Computed properties of Ga6InAs3Sb4 (R3m)

Ga6InAs3Sb4 was built from Ga6AlAs3Sb4 (R3m; itself made from GaSb by substitution) by replacing Al by In.

How was it computed?
The geometry is from PBE (VASP, 520 eV cutoff) under symmetry constraints. Values from the machine-learned potential PET-OMat-S follow a separate relaxation.

Computing times, on virtual CPUs of a shared server
Method | k-points | One run
PBE (VASP) | 8×8×8 | 4.2 min on 16 CPUs
r2SCAN (VASP) | 8×8×8 | 26 min on 16 CPUs
PET-OMat-S | n/a | under 1 s on 1 CPU
One run is the wall time to compute the 14-atom cell from scratch, at fixed geometry with those k-points, plus any analysis of its bands, orbitals and charges, which differs between methods.

What does the calculation predict?
Property | PBE | PET-OMat-S
Formation energy (eV/atom) | −0.182 | −0.168
Volume per atom (Å³) | 28.24 | 28.25
Bulk modulus (GPa) | n/a | 46

It has no band gap in PBE.

What is known of its stability?
At 0 K, PET-OMat-S finds no imaginary vibration in a supercell of 56 atoms.

Where are the atoms?
The crystal is trigonal, R3m (No. 160, hexagonal axes), with a = 4.302 Å, c = 74.023 Å. Its sites are In 3a (0, 0, 0.8602); Ga 3a (0, 0, 0.9988), 3a (0, 0, 0.2885), 3a (0, 0, 0.5728), 3a (0, 0, 0.1408), 3a (0, 0, 0.4249), 3a (0, 0, 0.7146); As 3a (0, 0, 0.3222), 3a (0, 0, 0.8961), 3a (0, 0, 0.7483); Sb 3a (0, 0, 0.6092), 3a (0, 0, 0.1769), 3a (0, 0, 0.4615), 3a (0, 0, 0.0353). In has 1 As at 2.66 and 3 Sb at 2.77 Å.